Relaxed structures: SnPt2Se6

In SnPt2Se6, a fraction x of the Pt atoms was replaced by Ti. Every composition used one cell of 9 atoms with 2 of these sites, and the atoms and the lattice relaxed.

SnPt2Se6 (R-3), relaxed in r2SCAN+D3(BJ) (our DFT code):
{"group": "R-3", "cell": {"a": 6.483, "c": 17.272}, "sites": [["Pt", "6c", 0, 0, 0.3343], ["Se", "18f", 0.0028, 0.646, 0.9192], ["Sn", "3a", 0, 0, 0]]}

SnPt2Se6 (R-3), relaxed in rVV10 (our DFT code) (doubtful: it relaxed to a cell whose proportions differ from the given one's by over 8%):
{"group": "R-3", "cell": {"a": 6.689, "c": 16.399}, "sites": [["Pt", "6c", 0, 0, 0.3349], ["Se", "18f", 0.0042, 0.3587, 0.914], ["Sn", "3a", 0, 0, 0]]}

SnPt2Se6 (R-3), relaxed in rev-vdW-DF2 (CP2K):
{"group": "R-3", "cell": {"a": 6.629, "c": 16.408}, "sites": [["Pt", "6c", 0, 0, 0.3349], ["Se", "18f", 0.0042, 0.3603, 0.9144], ["Sn", "3a", 0, 0, 0]]}

SnTiPtSe6 (R3), relaxed in rVV10 (our DFT code):
{"group": "R3", "cell": {"a": 6.593, "c": 17.361}, "sites": [["Pt", "3a", 0, 0, 0.6666], ["Se", "9b", 0.0222, 0.3404, 0.4193], ["Se", "9b", 0.0276, 0.6917, 0.2475], ["Sn", "3a", 0, 0, 0.9972], ["Ti", "3a", 0, 0, 0.3361]]}

SnTiPtSe6 (R3), relaxed in LDA (VASP) (doubtful: it relaxed to a cell whose proportions differ from the given one's by over 8%):
{"group": "R3", "cell": {"a": 6.434, "c": 16.406}, "sites": [["Pt", "3a", 0, 0, 0.3332], ["Se", "9b", 0.0038, 0.6426, 0.0883], ["Se", "9b", 0.0071, 0.3573, 0.9115], ["Sn", "3a", 0, 0, 0.001], ["Ti", "3a", 0, 0, 0.6665]]}

SnTiPtSe6 (R3), relaxed in rev-vdW-DF2 (CP2K):
{"group": "R3", "cell": {"a": 6.537, "c": 17.378}, "sites": [["Pt", "3a", 0, 0, 0.6666], ["Se", "9b", 0.0242, 0.3411, 0.4189], ["Se", "9b", 0.03, 0.6937, 0.2478], ["Sn", "3a", 0, 0, 0.9968], ["Ti", "3a", 0, 0, 0.3365]]}

SnTi2Se6 (R-3), relaxed in rVV10 (our DFT code):
{"group": "R-3", "cell": {"a": 6.488, "c": 17.935}, "sites": [["Se", "18f", 0.0004, 0.6445, 0.9136], ["Sn", "3a", 0, 0, 0], ["Ti", "6c", 0, 0, 0.3343]]}

SnTi2Se6 (R-3), relaxed in rev-vdW-DF2 (CP2K):
{"group": "R-3", "cell": {"a": 6.422, "c": 17.98}, "sites": [["Se", "18f", 0.0006, 0.358, 0.9136], ["Sn", "3a", 0, 0, 0], ["Ti", "6c", 0, 0, 0.3343]]}
